Relaxed structures from a DFT study of B on Ti's site in TiO2 (P42/mnm)

They can include metastable forms and reference structures, such as a clean host or a free molecule. Learned potentials proposed many of the starting structures, and made any amorphous part.

A periodic cell (BO128Ti63, charge +2, atomic moments summing to 0.9 μB), relaxed in r2SCAN:
192
Lattice="-9.1927 -9.1927 0 9.1927 -9.1927 0 0 -9.1927 11.8124" pbc="T T T"
B 0.01 -17.552 0.022
O 1.262 -16.833 0.003
Ti -4.438 -13.932 0.023
Ti 0.033 -13.756 0.001
O -3.182 -12.415 0
O 1.4 -12.363 0.002
O 5.959 -12.425 0.004
O 7.692 -10.651 0.005
O -1.4 -10.581 0.001
O 3.194 -10.576 0.002
Ti -4.598 -9.2 0.001
Ti 4.599 -9.179 0
O -3.197 -7.792 0.002
O 1.41 -7.789 -0.001
O 6.033 -7.805 0.002
O -5.993 -6.004 0.004
O -1.402 -5.993 0.002
O 3.237 -6.002 0
Ti -0.011 -4.588 0.002
O -8.541 -9.819 0.103
O -0.73 -17.424 1.274
Ti 6.905 -11.457 1.437
O -8.245 -10.133 1.361
Ti -2.246 -16.101 1.481
Ti 2.347 -16.047 1.512
O -3.642 -14.726 1.51
O 0.922 -14.636 1.491
O -5.431 -12.947 1.451
O -0.898 -12.874 1.484
O 3.686 -12.887 1.489
Ti -6.747 -11.651 1.486
Ti -2.283 -11.499 1.483
Ti 2.311 -11.476 1.489
O -3.702 -10.09 1.478
O 0.9 -10.081 1.479
O 5.47 -10.103 1.481
O -5.524 -8.295 1.464
O -0.9 -8.281 1.469
O 3.714 -8.277 1.485
Ti -2.309 -6.888 1.469
Ti 2.305 -6.883 1.475
O -3.706 -5.498 1.482
O 0.91 -5.493 1.477
O -0.894 -3.694 1.479
O -3.116 -17.03 2.929
O 1.387 -16.981 2.936
Ti 4.644 -13.771 2.933
O -7.786 -12.379 2.926
O -6.004 -10.593 2.919
O 7.799 -10.535 2.925
Ti -0.018 -9.163 2.91
Ti -0.01 -4.603 2.946
Ti -0.1 -18.27 2.993
O -1.367 -15.2 2.955
O 3.194 -15.178 2.968
Ti -4.592 -13.778 3.021
Ti 0.023 -13.779 2.956
O -3.195 -12.391 2.959
O 1.398 -12.363 2.972
O 5.988 -12.395 2.982
O -1.4 -10.579 2.957
O 3.196 -10.578 2.97
Ti -4.58 -9.189 2.951
Ti 4.603 -9.192 2.951
O -3.202 -7.79 2.953
O 1.403 -7.787 2.952
O -1.403 -5.99 2.956
O 3.208 -5.984 2.956
O 0.879 -19.246 4.352
O -0.896 -17.455 4.428
O 3.695 -17.479 4.426
Ti 2.296 -16.096 4.444
Ti -2.322 -16.041 4.442
O -3.695 -14.691 4.439
O 0.908 -14.671 4.444
O 5.483 -14.681 4.446
O -5.492 -12.879 4.428
O -0.9 -12.878 4.443
O 3.682 -12.872 4.434
O 8.3 -12.87 4.422
Ti -2.284 -11.488 4.439
Ti 2.303 -11.486 4.445
Ti 6.892 -11.488 4.419
Ti -6.938 -11.431 4.419
O -3.704 -10.09 4.426
O 0.902 -10.082 4.418
O 5.494 -10.089 4.442
O -0.895 -8.286 4.437
O 3.714 -8.273 4.429
Ti -2.303 -6.885 4.434
Ti 2.299 -6.89 4.423
O 0.903 -5.487 4.429
Ti 0.033 -9.227 5.831
Ti 0.003 -22.968 5.9
O 1.39 -21.556 5.887
O -1.394 -19.769 5.904
O 3.183 -19.763 5.89
Ti -4.599 -18.378 5.91
Ti 0.011 -18.401 5.947
Ti 4.598 -18.378 5.907
O -3.189 -16.983 5.904
O 1.401 -16.988 5.91
O 6.001 -16.978 5.914
O -5.998 -15.182 5.915
O -1.397 -15.178 5.91
O 3.197 -15.175 5.909
O 7.787 -15.175 5.91
Ti -4.622 -13.759 5.945
Ti 0.005 -13.773 5.915
Ti 4.551 -13.742 5.864
O -3.191 -12.382 5.922
O 5.991 -12.379 5.901
O 1.385 -12.349 5.943
O -1.386 -10.578 5.911
O 3.17 -10.562 5.94
O 1.402 -7.799 5.905
O -0.905 -22.074 7.378
Ti -2.298 -20.672 7.38
Ti 2.3 -20.679 7.381
O -3.718 -19.288 7.4
O 0.9 -19.274 7.377
O -5.5 -17.474 7.394
O -0.895 -17.479 7.371
O 3.717 -17.467 7.389
Ti -6.901 -16.082 7.37
Ti -2.303 -16.078 7.385
Ti 2.302 -16.077 7.393
Ti 6.851 -16.025 7.379
O -8.292 -14.684 7.376
O -3.704 -14.687 7.379
O 0.914 -14.666 7.397
O 5.494 -14.685 7.372
O -5.504 -12.879 7.38
O -0.893 -12.871 7.398
O 3.688 -12.867 7.411
Ti -2.294 -11.49 7.398
Ti 2.253 -11.432 7.425
O -3.685 -10.086 7.379
O -0.911 -8.246 7.35
O 0.86 -10.033 7.455
O 1.398 -21.559 8.847
O 3.199 -19.773 8.85
O -6.007 -15.179 8.849
Ti 4.624 -13.799 8.799
O -3.201 -12.388 8.835
Ti -0.139 -9.029 8.75
Ti 0.008 -22.962 8.857
O -3.193 -21.59 8.859
O -1.401 -19.772 8.857
Ti -4.604 -18.367 8.866
Ti -0.01 -18.368 8.873
Ti 4.607 -18.386 8.862
O -7.805 -17.016 8.903
O -3.2 -16.984 8.863
O 1.403 -16.981 8.861
O 6.088 -17.038 8.886
O -1.399 -15.184 8.86
O 3.215 -15.18 8.862
O 7.836 -15.219 8.867
Ti -4.548 -13.762 8.876
Ti -0.006 -13.787 8.873
O 1.37 -12.326 8.927
O 3.138 -10.551 8.933
O -1.357 -10.54 8.907
O 0.923 -23.829 10.325
O -0.897 -22.067 10.33
O 3.686 -22.08 10.328
Ti -2.293 -20.682 10.339
Ti 2.311 -20.667 10.333
O -3.705 -19.284 10.334
O 0.9 -19.275 10.329
O 5.474 -19.296 10.335
O -0.897 -17.477 10.336
O 3.716 -17.47 10.329
Ti -2.304 -16.084 10.34
Ti 2.305 -16.078 10.339
Ti -6.862 -16.037 10.31
O -3.706 -14.69 10.331
O 0.912 -14.683 10.337
O 5.55 -14.731 10.31
O -0.907 -12.898 10.345
O -5.511 -17.471 10.361
Ti 6.947 -16.107 10.354
O 3.766 -12.951 10.355
Ti 2.498 -11.689 10.371
Ti -2.275 -11.45 10.383
O 8.501 -17.508 10.562
O -1.378 -24.361 11.806
Ti 4.592 -22.953 11.808
O -5.979 -19.814 11.802
Ti 0.012 -18.39 11.802
O 1.425 -12.401 11.799

A periodic cell (BO52Ti25, charge +3), relaxed in r2SCAN:
78
Lattice="9.1927 0 -2.9531 0 4.5963 -8.8593 4.5963 9.1927 0" pbc="T T T"
O 8.252 5.525 -10.586
Ti 6.82 7.001 -10.386
O 10.119 8.234 -10.377
O 8.354 10.085 -10.35
O 10.142 12.904 -10.385
Ti 11.498 11.498 -10.28
Ti 9.347 4.538 -8.914
Ti 4.634 4.623 -8.896
O 6.061 5.969 -8.911
O 3.133 7.704 -8.875
O 7.807 7.802 -8.894
Ti 9.202 9.136 -8.898
Ti 4.633 9.207 -8.851
O 6.036 10.528 -8.876
O 10.653 10.574 -8.863
O 7.857 12.357 -8.893
O 12.441 12.381 -8.884
B 4.728 12.882 -8.88
O 5.437 12.828 -7.625
O 8.364 5.473 -7.487
Ti 7.006 11.47 -7.466
O 5.518 3.689 -7.392
O 3.704 5.502 -7.439
Ti 6.901 6.888 -7.421
O 5.49 8.252 -7.383
O 10.118 8.262 -7.404
O 3.705 10.036 -7.366
O 8.354 10.083 -7.401
Ti 11.547 11.467 -7.386
Ti 11.488 6.862 -7.28
O 12.964 10.085 -7.308
Ti 2.472 7.017 -7.23
O 3.174 3.21 -5.956
Ti 4.626 4.589 -5.966
Ti 9.146 4.599 -5.976
O 1.446 5.971 -5.994
O 6.012 10.583 -5.957
O 7.818 3.212 -5.914
O 6.036 5.994 -5.929
O 10.622 5.981 -5.884
O 7.839 7.775 -5.943
Ti 9.279 9.181 -5.937
Ti 4.636 9.259 -5.899
O 10.666 10.566 -5.895
O 3.252 7.816 -5.839
Ti 2.337 2.213 -4.527
O 10.116 3.65 -4.452
O 0.926 3.687 -4.502
O 5.487 3.739 -4.465
O 3.71 5.519 -4.463
O 8.344 5.497 -4.46
Ti 6.997 6.889 -4.496
O 8.3 10.075 -4.482
Ti 6.82 2.405 -4.421
Ti 11.51 6.901 -4.379
O 5.544 8.298 -4.38
O 10.133 8.295 -4.412
O 8.253 0.936 -4.218
O 3.244 3.224 -3.061
O 9.01 0.797 -2.971
O 5.915 1.48 -2.978
O 7.772 3.258 -2.973
Ti 9.284 4.549 -3.006
Ti 4.624 4.75 -2.985
O 6.03 6.006 -2.969
O 10.631 6.005 -2.954
O 12.614 7.7 -2.963
O 7.794 7.813 -2.953
Ti 9.223 9.212 -2.966
O 1.447 1.39 -2.921
O 3.225 7.791 -2.943
Ti 4.727 9.117 -2.936
Ti 2.46 2.445 -1.666
O 3.684 0.894 -1.465
O 5.454 3.702 -1.493
O 3.69 5.458 -1.483
Ti 7.007 6.848 -1.522
O 5.43 8.228 -1.281

A periodic cell (BO128Ti63, charge +3), relaxed in r2SCAN:
192
Lattice="-9.1927 -9.1927 0 9.1927 -9.1927 0 0 -9.1927 11.8124" pbc="T T T"
O -0.196 -17.549 0.002
O 3.126 -15.242 0.002
O -1.453 -15.116 0.003
Ti 0.016 -13.79 0.001
Ti -4.66 -13.72 0.002
O -3.215 -12.373 0.002
O 1.403 -12.392 0.001
O 6.015 -12.351 0
O -5.987 -10.604 0.003
O -1.407 -10.579 0.003
O 3.197 -10.586 0.001
Ti -4.608 -9.171 0.002
Ti -0.011 -9.184 0.002
Ti 4.594 -9.17 0
O -3.207 -7.791 0.002
O 1.397 -7.793 0.002
O 5.904 -7.707 0.002
O -1.408 -5.999 0.002
O 3.191 -5.983 0.003
Ti -4.554 -4.558 0
Ti 0 -4.601 0.003
O 1.398 -3.222 0.002
O -1.203 -1.45 0
B 0.106 -0.879 0.002
O -0.955 -17.422 1.25
O -8.393 -10.121 1.258
Ti -2.401 -15.969 1.461
O 0.897 -14.732 1.459
O -3.736 -14.633 1.476
O -5.519 -12.87 1.493
O -0.89 -12.873 1.484
O 3.7 -12.892 1.474
Ti -6.879 -11.498 1.469
Ti -2.298 -11.48 1.474
Ti 2.295 -11.48 1.47
Ti 6.925 -11.456 1.504
O -3.712 -10.076 1.487
O 0.893 -10.089 1.481
O 5.532 -10.078 1.454
O -5.546 -8.271 1.455
O -0.903 -8.292 1.484
O 3.687 -8.296 1.491
Ti -2.299 -6.896 1.481
Ti 2.291 -6.897 1.467
O -3.707 -5.486 1.477
O 0.894 -5.503 1.483
O -0.909 -3.709 1.484
Ti 2.448 -15.928 1.651
Ti 0.096 -18.415 2.947
O -3.164 -16.996 2.919
O 1.413 -16.984 2.889
O -1.411 -15.173 2.939
O 6.025 -12.359 2.943
O -6.048 -10.553 2.93
O 7.823 -10.556 2.932
Ti 0.001 -9.199 2.949
Ti 4.602 -9.196 2.949
O 3.195 -5.982 2.949
O 3.232 -15.141 3.032
Ti -4.6 -13.776 2.996
Ti -0.008 -13.78 2.953
Ti 4.664 -13.696 2.952
O -7.813 -12.372 2.952
O -3.206 -12.383 2.953
O 1.406 -12.395 2.956
O -1.406 -10.582 2.959
O 3.204 -10.591 2.952
Ti -4.603 -9.183 2.957
O -3.219 -7.782 2.961
O 1.395 -7.792 2.958
O -1.404 -6 2.963
Ti -0.005 -4.594 2.95
O -0.867 -17.488 4.347
O 0.899 -19.263 4.381
O 3.679 -17.477 4.439
Ti -2.28 -16.099 4.413
O -3.704 -14.687 4.428
O 0.892 -14.699 4.429
O 5.511 -14.665 4.429
O -5.497 -12.872 4.438
O -0.902 -12.885 4.426
O 3.716 -12.867 4.433
O 8.288 -12.881 4.435
Ti -6.884 -11.51 4.429
Ti -2.314 -11.499 4.412
Ti 2.288 -11.479 4.427
O -3.716 -10.091 4.421
O 5.504 -10.092 4.428
O -0.905 -8.292 4.447
O 3.71 -8.281 4.419
Ti -2.305 -6.89 4.439
Ti 2.307 -6.876 4.381
O 0.902 -5.493 4.435
Ti 2.254 -16.119 4.532
Ti 6.925 -11.463 4.465
O 0.889 -10.085 4.451
O 1.392 -21.571 5.901
O -1.395 -19.764 5.908
O 3.185 -19.771 5.904
Ti -4.595 -18.373 5.902
Ti -0.041 -18.368 5.924
Ti 4.59 -18.375 5.912
O -3.187 -16.992 5.892
O 1.384 -16.993 5.93
O -6.002 -15.186 5.911
O -1.395 -15.195 5.894
O 3.19 -15.185 5.904
Ti -4.585 -13.792 5.935
Ti -0.003 -13.791 5.911
Ti 4.611 -13.792 5.88
O -3.19 -12.377 5.915
O 1.393 -12.378 5.914
O 6.004 -12.379 5.902
O -1.397 -10.572 5.908
O 3.186 -10.578 5.913
Ti -0.041 -9.18 5.895
O -3.187 -7.799 5.925
O 1.386 -7.802 5.887
O -1.394 -6.003 5.924
Ti -0.002 -4.601 5.907
Ti -6.938 -16.122 7.288
O -0.902 -22.078 7.391
Ti -2.313 -20.688 7.409
Ti 2.29 -20.669 7.379
O -3.713 -19.285 7.395
O 0.888 -19.277 7.365
O -5.511 -17.478 7.377
O -0.906 -17.484 7.371
O 3.708 -17.471 7.397
Ti -2.302 -16.076 7.383
Ti 2.304 -16.064 7.438
Ti 6.917 -16.1 7.407
O -8.299 -14.701 7.388
O -3.682 -14.665 7.385
O 0.901 -14.683 7.382
O 5.49 -14.686 7.388
O -5.478 -12.867 7.383
O -0.907 -12.88 7.383
O 3.698 -12.872 7.378
Ti -2.276 -11.452 7.36
Ti 2.318 -11.504 7.373
O -3.69 -10.09 7.388
O 0.901 -10.072 7.436
O -0.865 -8.296 7.469
O -5.961 -15.142 8.785
Ti 4.598 -13.774 8.819
Ti -0.006 -22.97 8.859
O -3.203 -21.575 8.863
O 1.405 -21.586 8.86
O -1.405 -19.776 8.858
O 3.204 -19.782 8.863
Ti -4.598 -18.37 8.859
Ti 0.003 -18.392 8.868
Ti 4.595 -18.381 8.866
O -7.778 -16.984 8.926
O -3.219 -16.975 8.856
O 1.396 -16.983 8.859
O 6.028 -16.995 8.898
O -1.404 -15.191 8.854
O 3.196 -15.174 8.868
O 7.784 -15.172 8.878
Ti -0.004 -13.768 8.866
Ti -4.528 -13.694 8.862
O -3.169 -12.357 8.873
O 1.382 -12.371 8.866
O -1.37 -10.555 8.884
O 3.146 -10.553 8.886
Ti 0.095 -9.231 8.872
Ti -6.747 -15.929 10.164
O -0.89 -22.067 10.335
O 3.699 -22.085 10.341
Ti -2.298 -20.671 10.349
Ti 2.295 -20.675 10.335
O -3.711 -19.269 10.33
O 0.893 -19.282 10.335
O -0.903 -17.485 10.333
O 3.687 -17.488 10.326
Ti -2.294 -16.084 10.336
O -3.707 -14.679 10.338
O 0.894 -14.696 10.333
O 5.458 -14.632 10.341
O -0.911 -12.9 10.333
O 3.675 -12.868 10.324
Ti -2.273 -11.455 10.325
Ti 2.319 -11.498 10.336
O 0.897 -23.925 10.359
O 5.531 -19.268 10.361
O -5.545 -17.464 10.36
Ti 2.286 -16.08 10.352
Ti 6.792 -15.967 10.357
O 8.24 -17.42 10.567
O 0.801 -10.121 10.559

A periodic cell (BO52Ti25, charge +3), relaxed in r2SCAN:
78
Lattice="9.1927 0 -2.9531 0 4.5963 -8.8593 4.5963 9.1927 0" pbc="T T T"
O 8.474 5.515 -10.406
Ti 7.014 6.839 -10.405
O 8.281 10.091 -10.365
O 10.111 12.892 -10.379
O 10.106 8.332 -10.341
Ti 11.453 11.454 -10.233
Ti 4.597 9.097 -8.963
Ti 4.65 4.577 -8.888
O 6.049 5.958 -8.906
O 10.588 6.047 -8.858
O 3.17 7.767 -8.894
O 7.793 7.79 -8.881
O 5.967 10.628 -8.856
O 10.594 10.615 -8.868
O 7.78 12.4 -8.903
O 12.394 12.406 -8.863
O 1.297 5.932 -8.795
Ti 9.109 9.157 -8.813
Ti 9.122 4.587 -8.735
B 0.41 5.003 -8.205
O 3.673 10.117 -7.451
O 5.481 3.693 -7.368
O 0.949 3.912 -7.431
O 3.705 5.522 -7.434
O 8.272 5.497 -7.353
Ti 6.82 6.881 -7.389
Ti 11.44 6.932 -7.449
Ti 2.336 6.987 -7.372
O 5.478 8.294 -7.421
O 10.058 8.336 -7.386
O 8.285 10.135 -7.395
O 12.888 10.094 -7.418
Ti 6.823 11.637 -7.442
Ti 11.471 11.465 -7.296
Ti 4.602 9.332 -6.053
Ti 4.511 4.688 -5.969
O 5.957 10.661 -5.956
O 7.817 3.148 -5.862
O 3.17 3.234 -5.906
Ti 9.192 4.56 -5.863
O 5.985 5.994 -5.916
O 10.571 6 -5.946
O 3.187 7.829 -5.926
O 7.772 7.804 -5.927
O 12.352 7.86 -5.902
Ti 9.094 9.217 -5.917
O 10.639 10.567 -5.857
Ti 2.327 2.337 -4.454
Ti 11.391 6.909 -4.538
O 5.495 8.284 -4.542
Ti 6.683 2.494 -4.4
O 0.885 3.703 -4.426
O 5.419 3.74 -4.438
O 10.108 3.71 -4.419
O 3.664 5.538 -4.443
O 8.304 5.504 -4.425
Ti 6.958 6.85 -4.432
O 10.032 8.276 -4.435
O 8.271 10.12 -4.428
O 13.431 8.853 -3.587
Ti 4.658 9.074 -3.2
O 12.548 7.835 -3.148
O 6.056 1.367 -2.983
O 7.829 3.164 -3.001
O 5.944 6.035 -2.971
O 10.627 6.06 -2.957
Ti 9.176 9.166 -2.972
O 1.323 1.373 -2.938
O 3.145 3.172 -2.939
Ti 9.317 4.607 -2.941
Ti 4.494 4.686 -2.945
O 7.705 7.845 -2.939
O 3.696 0.899 -1.48
Ti 2.271 2.179 -1.513
O 5.505 3.706 -1.531
O 3.653 5.478 -1.487
Ti 6.938 6.76 -1.464
O 5.316 8.335 -1.478

A periodic cell (BO52Ti25, charge +3), relaxed in HSE06:
78
Lattice="9.1927 0 -2.9531 0 4.5963 -8.8593 4.5963 9.1927 0" pbc="T T T"
O 8.444 5.617 -10.558
O 10.127 8.284 -10.369
O 10.075 12.875 -10.363
Ti 6.889 6.929 -10.329
O 8.4 10.051 -10.349
Ti 11.473 11.435 -10.248
Ti 4.568 4.561 -8.919
Ti 9.095 4.64 -8.885
O 1.267 5.986 -8.889
O 6.056 5.963 -8.901
O 10.614 5.967 -8.883
O 3.17 7.744 -8.897
O 7.814 7.78 -8.87
Ti 4.534 9.208 -8.915
O 6.038 10.526 -8.918
O 10.633 10.577 -8.851
O 7.738 12.376 -8.91
O 12.332 12.449 -8.87
Ti 9.289 9.006 -8.832
O 4.708 12.865 -8.748
O 5.292 12.674 -7.501
O 5.452 3.683 -7.388
O 3.701 5.479 -7.432
O 8.309 5.506 -7.431
Ti 2.35 6.868 -7.426
Ti 6.848 6.872 -7.374
O 5.489 8.263 -7.416
O 10.126 8.261 -7.377
O 3.715 10.036 -7.381
O 8.352 10.062 -7.412
O 12.882 10.126 -7.426
Ti 6.984 11.346 -7.438
Ti 11.384 11.555 -7.339
O 3.131 3.2 -5.972
Ti 4.671 9.143 -5.997
O 7.804 3.203 -5.921
Ti 4.584 4.64 -5.92
Ti 9.117 4.611 -5.896
O 5.986 6.005 -5.919
O 10.641 6.01 -5.919
O 3.203 7.751 -5.937
O 7.767 7.792 -5.908
Ti 9.172 9.207 -5.855
O 6.025 10.547 -5.937
O 10.664 10.568 -5.888
Ti 2.232 2.389 -4.514
O 0.86 3.713 -4.535
O 5.476 3.694 -4.465
O 10.103 3.723 -4.483
O 8.335 5.51 -4.452
Ti 2.318 6.84 -4.514
Ti 11.489 6.881 -4.544
O 8.326 10.075 -4.453
Ti 6.898 2.348 -4.375
O 3.714 5.482 -4.442
Ti 6.871 6.997 -4.392
O 5.439 8.337 -4.375
O 10.104 8.292 -4.416
O 8.447 0.948 -4.226
Ti 4.433 9.373 -3.087
B 9.122 0.931 -2.966
O 1.385 1.376 -2.958
O 6.007 1.419 -2.961
O 3.164 3.172 -2.998
O 7.783 3.253 -2.981
Ti 4.648 4.591 -2.974
Ti 9.33 4.596 -3.031
O 10.664 6.043 -2.967
Ti 9.238 9.213 -2.975
O 5.994 6.015 -2.939
O 12.587 7.731 -2.873
O 3.255 7.83 -2.898
O 7.733 7.806 -2.93
Ti 2.334 2.268 -1.585
O 3.699 0.888 -1.482
O 5.482 3.682 -1.504
O 3.708 5.459 -1.505
Ti 7.117 6.645 -1.487

A periodic cell (BO52Ti25, charge +2, net moment 1 μB), relaxed in HSE06:
78
Lattice="9.1927 0 -2.9531 0 4.5963 -8.8593 4.5963 9.1927 0" pbc="T T T"
O 8.46 5.56 -10.557
Ti 11.49 11.515 -10.383
O 10.044 12.874 -10.358
Ti 6.892 6.937 -10.347
O 10.122 8.289 -10.348
O 8.344 10.006 -10.344
Ti 4.574 4.542 -8.905
Ti 9.05 4.695 -8.868
O 6.04 5.96 -8.906
O 10.604 5.978 -8.888
O 1.262 6.157 -8.894
O 3.194 7.765 -8.895
O 7.804 7.755 -8.875
Ti 4.534 9.248 -8.91
O 6.017 10.561 -8.896
O 7.809 12.326 -8.889
O 12.366 12.426 -8.917
Ti 9.351 9.049 -8.834
O 10.594 10.566 -8.83
O 5.249 13.171 -8.766
O 5.526 12.85 -7.548
O 5.48 3.692 -7.387
O 3.683 5.465 -7.424
O 8.272 5.499 -7.432
Ti 2.378 6.893 -7.379
Ti 6.83 6.907 -7.409
O 10.117 8.247 -7.37
O 5.483 8.28 -7.414
O 8.347 10.022 -7.397
O 3.704 10.063 -7.399
O 12.882 10.121 -7.426
Ti 7.051 11.297 -7.39
Ti 11.377 11.517 -7.396
O 3.164 3.174 -5.951
O 10.586 5.973 -5.965
Ti 4.622 9.126 -5.986
O 5.998 10.578 -5.953
O 7.8 3.165 -5.915
Ti 4.602 4.64 -5.912
Ti 9.141 4.618 -5.892
O 5.967 6.011 -5.921
O 3.205 7.775 -5.934
O 7.754 7.78 -5.909
O 10.661 10.544 -5.898
Ti 9.18 9.152 -5.833
Ti 2.196 2.391 -4.493
O 0.845 3.713 -4.539
O 5.494 3.685 -4.459
O 10.086 3.726 -4.508
O 8.285 5.489 -4.457
O 8.306 10.067 -4.454
Ti 6.921 2.322 -4.424
O 3.715 5.473 -4.446
Ti 2.276 6.791 -4.413
Ti 11.521 6.941 -4.409
Ti 6.882 6.956 -4.392
O 5.432 8.344 -4.384
O 10.044 8.261 -4.42
O 8.49 0.878 -4.228
Ti 4.436 9.35 -3.084
B 9.192 0.84 -2.955
O 1.384 1.379 -2.956
O 5.995 1.39 -2.968
O 3.162 3.183 -3.002
O 7.778 3.199 -2.984
Ti 4.64 4.574 -2.976
Ti 9.299 4.566 -3.018
O 10.557 5.936 -2.969
O 12.263 7.684 -2.965
Ti 9.202 9.26 -2.97
O 5.973 6.018 -2.931
O 3.219 7.812 -2.921
O 7.709 7.797 -2.919
O 3.675 0.884 -1.471
Ti 2.328 2.297 -1.546
O 5.491 3.687 -1.508
O 3.695 5.461 -1.508
Ti 7.106 6.647 -1.47

A periodic cell (BO52Ti25, charge +1), relaxed in HSE06:
78
Lattice="9.1927 0 -2.9531 0 4.5963 -8.8593 4.5963 9.1927 0" pbc="T T T"
O 8.292 5.37 -10.65
Ti 6.953 6.876 -10.373
O 10.119 8.252 -10.376
O 8.368 10.035 -10.336
Ti 11.509 11.452 -10.266
O 10.095 12.88 -10.349
O 1.376 5.839 -9.06
Ti 9.22 4.573 -9.049
Ti 4.612 4.618 -8.912
O 6.035 5.968 -8.881
O 10.565 6.002 -8.868
O 3.152 7.734 -8.867
O 7.86 7.699 -8.903
Ti 4.567 9.201 -8.905
O 5.997 10.619 -8.896
O 10.633 10.588 -8.883
O 7.816 12.345 -8.864
O 12.36 12.415 -8.869
Ti 9.276 9.027 -8.819
O 5.498 3.718 -7.382
O 3.691 5.453 -7.394
O 8.286 5.484 -7.372
Ti 6.897 6.8 -7.36
O 5.5 8.275 -7.419
O 10.128 8.284 -7.368
O 8.319 10.011 -7.432
O 3.741 10.091 -7.386
O 12.876 10.103 -7.391
Ti 6.891 11.487 -7.432
Ti 11.409 11.588 -7.365
Ti 2.356 6.902 -7.28
O 0.996 3.543 -7.082
Ti 9.151 4.626 -5.972
Ti 4.742 9.168 -5.984
O 3.263 3.129 -5.882
O 7.799 3.17 -5.9
Ti 4.524 4.574 -5.898
O 5.992 6.013 -5.897
O 10.61 6.016 -5.906
O 3.208 7.75 -5.93
O 7.76 7.783 -5.894
Ti 9.113 9.26 -5.898
O 6.063 10.49 -5.886
O 10.552 10.635 -5.933
O 10.115 3.706 -4.451
Ti 6.848 2.315 -4.426
Ti 2.241 2.364 -4.427
O 0.895 3.693 -4.416
O 5.494 3.738 -4.422
O 3.693 5.476 -4.427
O 8.318 5.489 -4.413
Ti 2.309 6.848 -4.352
Ti 6.869 6.951 -4.411
Ti 11.503 6.971 -4.391
O 5.445 8.312 -4.374
O 10.087 8.295 -4.438
O 8.296 10.047 -4.419
O 12.669 10.006 -4.343
Ti 9.282 4.544 -3.06
O 12.473 7.946 -3.057
B 13.101 9.291 -3.103
Ti 4.453 9.37 -3.054
O 3.202 3.148 -2.985
O 7.792 3.196 -2.967
O 10.669 6.025 -2.958
Ti 9.224 9.189 -2.976
O 1.365 1.372 -2.94
O 5.941 1.445 -2.946
Ti 4.658 4.615 -2.944
O 5.982 6.034 -2.903
O 3.25 7.779 -2.946
O 7.745 7.796 -2.913
O 3.73 0.874 -1.479
Ti 2.354 2.291 -1.507
O 5.499 3.699 -1.473
O 3.699 5.465 -1.472
Ti 7.137 6.688 -1.462
O 5.384 9.174 -0.477

A periodic cell (BO52Ti25, charge -1), relaxed in HSE06:
78
Lattice="9.1927 0 -2.9531 0 4.5963 -8.8593 4.5963 9.1927 0" pbc="T T T"
O 8.188 5.36 -10.579
O 10.11 8.317 -10.35
Ti 6.804 6.983 -10.332
O 8.329 10.075 -10.338
Ti 11.477 11.444 -10.294
O 10.077 12.899 -10.328
Ti 9.24 4.571 -9.037
Ti 4.639 4.566 -8.864
O 6.004 6.01 -8.866
O 10.557 6.033 -8.881
O 1.5 6.074 -8.861
O 7.827 7.745 -8.894
O 3.231 7.834 -8.86
Ti 9.181 9.184 -8.893
O 6.026 10.604 -8.855
O 10.612 10.608 -8.861
O 7.801 12.377 -8.852
O 12.375 12.4 -8.859
Ti 4.562 9.181 -8.777
O 5.499 3.719 -7.378
O 3.71 5.485 -7.369
O 8.287 5.485 -7.367
Ti 6.941 6.839 -7.361
Ti 2.252 6.861 -7.438
O 5.5 8.318 -7.38
O 10.098 8.305 -7.384
O 3.721 10.133 -7.383
O 8.32 10.066 -7.396
O 12.904 10.1 -7.389
Ti 11.607 11.447 -7.362
Ti 6.874 11.498 -7.393
O 0.99 3.62 -7.194
Ti 9.217 4.596 -5.982
O 7.83 3.149 -5.877
O 3.247 3.165 -5.871
Ti 4.575 4.586 -5.95
O 6.008 6.01 -5.91
O 10.598 6.007 -5.902
O 3.22 7.806 -5.885
O 7.793 7.789 -5.917
Ti 9.177 9.196 -5.932
O 6.047 10.553 -5.874
O 10.605 10.604 -5.901
Ti 4.696 9.181 -5.81
O 0.898 3.709 -4.456
Ti 11.409 6.889 -4.488
Ti 2.349 6.986 -4.491
Ti 2.316 2.337 -4.408
Ti 6.781 2.369 -4.426
O 5.501 3.717 -4.427
O 10.103 3.722 -4.431
O 3.699 5.506 -4.431
O 8.316 5.487 -4.447
Ti 6.905 6.857 -4.406
O 5.501 8.294 -4.387
O 10.084 8.308 -4.444
O 8.288 10.073 -4.425
O 12.787 9.952 -4.175
O 5.95 1.435 -2.954
O 3.208 3.213 -2.973
O 7.78 3.216 -2.955
Ti 9.17 4.564 -2.995
O 6.039 5.957 -2.976
O 10.634 6.03 -2.958
O 3.18 7.811 -2.958
O 7.84 7.753 -2.976
Ti 9.131 9.188 -2.955
O 1.366 1.433 -2.924
Ti 4.522 4.669 -2.933
O 12.328 7.961 -2.945
B 12.654 9.3 -2.946
Ti 4.645 9.16 -2.753
O 5.585 8.212 -1.651
O 3.701 0.883 -1.482
O 5.49 3.719 -1.477
O 3.719 5.541 -1.476
Ti 2.266 2.269 -1.432
Ti 6.883 6.898 -1.449
